Relaxed structures from a DFT study of interstitial N in GeSi (F-43m); ordered model

They can include metastable forms, forms that only their symmetry keeps from distorting, and reference structures, such as a clean host or a free molecule. Many lattices were held, and may come from another functional.

A supercell with the defect (32 Ge, 1 N and 32 Si atoms, charge -1), relaxed in r2SCAN:
65
Lattice="0 11.1066 0 -11.1066 0 0 0 0 11.1066" pbc="T T T"
Ge -2.77 2.781 0.013
Ge -0.059 5.606 0.008
Ge -8.33 8.343 0
Ge -2.745 8.363 0.021
Ge -5.482 11.014 0.008
Ge -8.632 3.374 0.302
Si -9.459 1.325 1.129
Si -4.166 1.378 1.381
Si -1.33 4.107 1.415
Si -9.721 6.959 1.391
Si -4.105 6.965 1.409
Si -6.904 9.681 1.415
Si -1.369 9.766 1.398
Si -6.855 4.345 1.457
Ge -11.041 2.592 2.711
Ge -8.307 0.003 2.756
Ge -2.778 0.02 2.804
Ge -5.563 2.78 2.761
Ge -2.742 5.518 2.772
Ge -8.338 5.606 2.835
Ge -5.537 8.296 2.809
Ge -0.003 8.35 2.779
Si -9.746 4.107 4.107
Si -9.728 9.766 4.145
Si -6.948 1.393 4.16
Si -1.437 1.429 4.213
Si -4.17 4.159 4.168
Si -1.384 6.936 4.16
Si -6.951 6.953 4.212
Si -4.163 9.722 4.172
Ge -8.343 2.781 5.546
Ge -11.102 5.518 5.519
Ge -8.351 8.362 5.521
Ge -5.552 0.015 5.555
Ge -0.028 0.02 5.555
Ge -2.848 2.769 5.625
Ge -5.567 5.527 5.573
Ge -2.778 8.322 5.554
Si -9.711 1.378 6.942
Si -1.392 4.159 6.946
Si -4.163 6.921 6.94
Si -9.739 6.965 6.881
Si -6.932 9.688 6.894
Si -1.395 9.722 6.939
Si -4.26 1.407 7.037
Si -6.961 4.141 6.973
Ge -2.778 0.015 8.328
Ge -11.091 2.78 8.34
Ge -2.797 5.527 8.343
Ge -8.327 5.631 8.266
Ge -5.538 8.331 8.315
Ge -0.033 8.296 8.313
Ge -8.337 11.014 8.258
Ge -5.714 2.727 8.491
Si -9.788 4.345 9.632
Si -1.384 1.393 9.724
Si -4.197 4.141 9.738
Si -6.935 6.967 9.712
Si -1.436 6.954 9.727
Si -9.745 9.681 9.68
Si -4.118 9.688 9.709
Si -7.045 1.13 9.822
N -8.207 1.554 10.982
Ge -11.087 0.003 11.084
Ge -5.49 5.631 11.103

A supercell with the defect (108 Ge, 1 N and 108 Si atoms, charge -1), relaxed in r2SCAN:
217
Lattice="0 16.6599 0 -16.6599 0 0 0 0 16.6599" pbc="T T T"
Ge -5.547 0.007 0.002
Ge -8.334 2.777 0.001
Ge -2.759 2.784 0.008
Ge -5.549 5.55 0.001
Ge -0.065 5.621 0.004
Ge -13.886 8.344 0.003
Ge -8.298 8.362 0
Ge -2.801 8.354 0.007
Ge -5.531 11.119 0.003
Ge -0.001 11.113 0.001
Ge -8.292 13.847 0.005
Ge -2.761 13.905 0.005
Ge -14.166 3.366 0.283
Si -14.999 1.326 1.116
Si -9.725 1.375 1.371
Si -4.154 1.391 1.391
Si -1.328 4.113 1.412
Si -6.942 4.163 1.39
Si -4.151 6.923 1.395
Si -15.276 6.959 1.393
Si -9.678 6.996 1.395
Si -12.492 9.726 1.392
Si -6.908 9.728 1.393
Si -1.392 9.728 1.392
Si -15.268 12.503 1.385
Si -9.698 12.475 1.393
Si -4.153 12.515 1.389
Si -12.457 15.233 1.405
Si -6.938 15.274 1.388
Si -1.37 15.303 1.388
Si -12.413 4.35 1.459
Ge -16.575 2.598 2.692
Ge -8.333 0.004 2.775
Ge -2.766 0.016 2.793
Ge -11.12 2.778 2.751
Ge -5.549 2.778 2.778
Ge -2.746 5.521 2.766
Ge -13.887 5.621 2.841
Ge -8.326 5.562 2.774
Ge -11.101 8.346 2.787
Ge -5.538 8.32 2.779
Ge -0.005 8.339 2.782
Ge -13.884 11.113 2.778
Ge -8.311 11.097 2.783
Ge -2.774 11.12 2.779
Ge -11.087 13.849 2.787
Ge -16.654 13.899 2.771
Ge -5.549 13.892 2.781
Ge -13.857 16.658 2.75
Si -15.295 4.113 4.104
Si -9.725 4.164 4.148
Si -15.271 15.302 4.147
Si -12.501 1.39 4.152
Si -6.942 1.39 4.165
Si -1.407 1.429 4.184
Si -4.162 4.164 4.171
Si -6.94 6.943 4.17
Si -1.385 6.929 4.162
Si -12.495 6.988 4.206
Si -15.275 9.728 4.169
Si -9.713 9.726 4.175
Si -4.158 9.719 4.164
Si -12.495 12.49 4.176
Si -6.935 12.498 4.167
Si -1.385 12.511 4.162
Si -9.716 15.268 4.164
Si -4.161 15.282 4.164
Ge -11.103 0.011 5.541
Ge -0.017 0.016 5.542
Ge -13.891 2.784 5.536
Ge -8.333 2.784 5.548
Ge -16.649 5.521 5.523
Ge -2.771 8.325 5.548
Ge -13.888 13.905 5.538
Ge -5.553 0.004 5.557
Ge -2.808 2.77 5.585
Ge -11.109 5.553 5.551
Ge -5.553 5.553 5.555
Ge -8.331 8.328 5.558
Ge -13.891 8.354 5.578
Ge -11.106 11.107 5.566
Ge -5.549 11.106 5.552
Ge -0.002 11.12 5.55
Ge -8.326 13.886 5.555
Ge -2.776 13.893 5.553
Si -15.274 1.391 6.931
Si -9.718 1.391 6.939
Si -12.499 4.159 6.935
Si -6.946 4.165 6.947
Si -1.395 4.164 6.938
Si -15.278 6.923 6.927
Si -9.719 6.932 6.945
Si -4.165 6.943 6.941
Si -6.941 9.718 6.942
Si -1.387 9.719 6.935
Si -15.272 12.514 6.929
Si -9.717 12.5 6.945
Si -4.162 12.496 6.938
Si -12.495 15.282 6.933
Si -6.94 15.274 6.943
Si -1.387 15.282 6.938
Si -4.195 1.394 6.971
Si -12.495 9.721 6.956
Ge -13.886 0.007 8.324
Ge -8.329 0.004 8.33
Ge -2.78 0.004 8.33
Ge -11.109 2.776 8.329
Ge -0.001 2.778 8.326
Ge -13.884 5.55 8.326
Ge -8.335 5.546 8.339
Ge -2.779 5.553 8.329
Ge -11.109 8.317 8.335
Ge -5.554 8.329 8.331
Ge -0.002 8.32 8.314
Ge -13.886 11.119 8.308
Ge -8.33 11.106 8.33
Ge -2.776 11.106 8.326
Ge -11.107 13.894 8.325
Ge -5.551 13.883 8.328
Ge -0.004 13.892 8.326
Ge -5.584 2.775 8.361
Si -12.498 1.387 9.721
Si -1.389 1.39 9.719
Si -15.273 4.163 9.718
Si -9.729 4.158 9.732
Si -4.17 4.165 9.723
Si -12.5 6.93 9.726
Si -6.943 6.937 9.719
Si -1.394 6.943 9.716
Si -15.276 9.728 9.685
Si -9.716 9.708 9.714
Si -4.166 9.718 9.717
Si -12.492 12.482 9.693
Si -6.941 12.495 9.717
Si -1.39 12.498 9.712
Si -15.272 15.274 9.714
Si -9.716 15.279 9.718
Si -4.167 15.274 9.716
Si -6.978 1.391 9.754
Ge -11.108 -0.002 11.11
Ge -5.553 0.004 11.106
Ge 0.001 0.004 11.109
Ge -13.885 2.777 11.111
Ge -2.771 2.784 11.11
Ge -11.118 5.537 11.128
Ge -5.563 5.546 11.112
Ge -16.658 5.562 11.102
Ge -8.331 8.322 11.107
Ge -2.782 8.328 11.107
Ge -13.883 8.362 11.074
Ge -11.1 11.106 11.092
Ge -5.553 11.106 11.106
Ge -0.007 11.097 11.087
Ge -13.888 13.847 11.069
Ge -8.326 13.888 11.102
Ge -2.778 13.886 11.103
Ge -8.383 2.764 11.16
Si -12.482 15.204 12.437
Si -15.254 1.375 12.502
Si -4.163 1.391 12.494
Si -12.512 4.151 12.53
Si -6.956 4.158 12.505
Si -1.372 4.164 12.502
Si -9.722 6.935 12.499
Si -4.168 6.932 12.495
Si -15.279 6.996 12.455
Si -12.492 9.726 12.483
Si -6.938 9.708 12.493
Si -1.398 9.726 12.489
Si -15.276 12.475 12.474
Si -9.706 12.483 12.483
Si -4.168 12.5 12.493
Si -6.941 15.279 12.493
Si -1.387 15.268 12.493
Si -9.799 1.393 12.576
Ge -13.881 5.634 13.825
Ge -13.879 16.549 13.798
Ge -8.333 -0.002 13.885
Ge -2.765 0.011 13.88
Ge -16.634 2.778 13.897
Ge -5.553 2.776 13.886
Ge -8.351 5.537 13.895
Ge -2.774 5.553 13.885
Ge -11.099 8.346 13.876
Ge -5.558 8.317 13.885
Ge -0.01 8.346 13.878
Ge -13.881 11.107 13.876
Ge -8.315 11.106 13.877
Ge -2.789 11.107 13.883
Ge -0.01 13.849 13.864
Ge -11.093 13.86 13.87
Ge -5.548 13.894 13.883
Ge -11.251 2.729 14.027
Si -15.342 4.35 15.189
Si -15.288 15.233 15.233
Si -6.944 1.387 15.274
Si -1.376 1.39 15.278
Si -9.753 4.151 15.288
Si -4.158 4.159 15.276
Si -6.95 6.93 15.276
Si -12.491 6.971 15.267
Si -1.43 6.988 15.272
Si -15.275 9.726 15.268
Si -9.707 9.726 15.268
Si -4.18 9.721 15.271
Si -12.492 12.491 15.269
Si -6.917 12.482 15.269
Si -1.4 12.49 15.271
Si -9.661 15.204 15.258
Si -4.156 15.282 15.272
Si -12.579 1.113 15.356
N -13.739 1.541 16.516
Ge -16.633 16.658 16.634
Ge -11.049 5.635 16.658
Ge -11.099 11.107 16.658
Ge -13.876 13.887 16.652
Ge -11.021 16.548 16.655

A supercell with the defect (32 Ge, 1 N and 32 Si atoms, charge -1), relaxed in HSE06 with r2SCAN's correction to the forces for the k-mesh:
65
Lattice="0 11.0927 0 -11.0927 0 0 0 0 11.0927" pbc="T T T"
Ge -2.759 2.781 0.006
Ge -0.054 5.604 0
Ge -2.735 8.358 0.016
Ge -5.47 11.005 0.002
Ge -8.62 3.378 0.3
Si -9.437 1.32 1.118
Si -4.154 1.379 1.375
Si -1.318 4.101 1.407
Si -9.703 6.951 1.384
Si -4.091 6.956 1.402
Si -6.889 9.67 1.409
Si -1.361 9.757 1.392
Si -6.839 4.345 1.452
Ge -8.288 0.006 2.745
Ge -11.016 2.585 2.696
Ge -2.767 0.025 2.796
Ge -5.549 2.781 2.751
Ge -2.728 5.512 2.761
Ge -8.32 5.603 2.826
Ge -11.088 8.343 2.769
Ge -5.522 8.287 2.799
Si -6.933 1.394 4.15
Si -9.727 4.101 4.092
Si -1.376 6.929 4.149
Si -9.712 9.757 4.134
Si -1.431 1.433 4.205
Si -4.159 4.156 4.158
Si -6.937 6.948 4.203
Si -4.152 9.711 4.161
Ge -5.538 0.017 5.54
Ge -0.022 0.025 5.54
Ge -8.326 2.781 5.532
Ge -11.081 5.512 5.502
Ge -2.767 8.314 5.54
Ge -8.336 8.358 5.508
Ge -2.84 2.77 5.613
Ge -5.553 5.524 5.559
Si -9.694 1.379 6.928
Si -1.384 4.156 6.932
Si -4.153 6.914 6.926
Si -9.722 6.956 6.865
Si -6.918 9.679 6.881
Si -1.388 9.711 6.925
Si -4.25 1.406 7.023
Si -6.947 4.137 6.959
Ge -8.308 5.628 8.248
Ge -8.321 11.005 8.243
Ge -2.767 0.017 8.311
Ge -11.07 2.781 8.322
Ge -2.786 5.524 8.326
Ge -5.525 8.324 8.298
Ge -0.025 8.287 8.295
Ge -5.7 2.727 8.474
Si -9.772 4.346 9.613
Si -1.377 1.394 9.706
Si -4.186 4.137 9.72
Si -1.43 6.949 9.71
Si -6.921 6.96 9.695
Si -9.728 9.67 9.662
Si -4.108 9.679 9.691
Si -7.034 1.134 9.807
N -8.192 1.569 10.963
Ge -11.065 0.006 11.062
Ge -5.475 5.628 11.082
Ge -8.312 8.336 11.086

A supercell with the defect (32 Ge, 1 N and 32 Si atoms, charge -1), relaxed in PBEsol with r2SCAN's correction to the forces for the k-mesh:
65
Lattice="0 11.1205 0 -11.1205 0 0 0 0 11.1205" pbc="T T T"
Ge -2.764 2.79 0.006
Ge -2.746 8.384 0.02
Ge -5.485 11.038 0.003
Ge -8.673 3.413 0.333
Si -9.469 1.297 1.128
Si -4.161 1.383 1.378
Si -1.308 4.107 1.405
Si -9.724 6.966 1.384
Si -4.095 6.969 1.407
Si -6.901 9.691 1.414
Si -1.367 9.779 1.403
Si -6.844 4.361 1.453
Ge -11.028 2.578 2.688
Ge -2.772 0.028 2.807
Ge -5.561 2.785 2.756
Ge -2.727 5.517 2.765
Ge -8.334 5.62 2.832
Ge -5.531 8.302 2.807
Ge -11.116 8.358 2.776
Ge -8.308 11.115 2.761
Si -9.746 4.107 4.088
Si -9.743 9.78 4.147
Si -6.951 1.397 4.16
Si -1.435 1.447 4.215
Si -4.168 4.166 4.166
Si -1.379 6.942 4.159
Si -6.955 6.97 4.22
Si -4.161 9.736 4.17
Ge -8.346 2.79 5.544
Ge -11.105 5.517 5.508
Ge -8.36 8.384 5.526
Ge -5.549 0.019 5.554
Ge -0.027 0.029 5.552
Ge -2.854 2.778 5.635
Ge -5.565 5.538 5.572
Ge -2.773 8.335 5.553
Si -9.718 1.383 6.942
Si -1.385 4.166 6.949
Si -4.161 6.932 6.941
Si -9.747 6.969 6.875
Si -6.933 9.706 6.9
Si -1.39 9.736 6.941
Si -4.269 1.411 7.049
Si -6.958 4.146 6.974
Ge -2.774 0.02 8.33
Ge -11.096 2.785 8.342
Ge -2.791 5.538 8.345
Ge -8.321 5.646 8.26
Ge -5.537 8.345 8.317
Ge -0.027 8.302 8.311
Ge -8.343 11.038 8.265
Ge -5.726 2.732 8.506
Si -9.793 4.362 9.624
Si -1.38 1.397 9.731
Si -4.194 4.146 9.738
Si -6.938 6.981 9.718
Si -1.44 6.971 9.735
Si -9.754 9.691 9.681
Si -4.121 9.707 9.714
Si -7.063 1.145 9.843
N -8.23 1.579 11.006
Ge -5.48 5.646 11.101
Ge -0.053 5.621 11.114
Ge -8.333 8.36 11.113
Ge -11.102 11.114 11.088
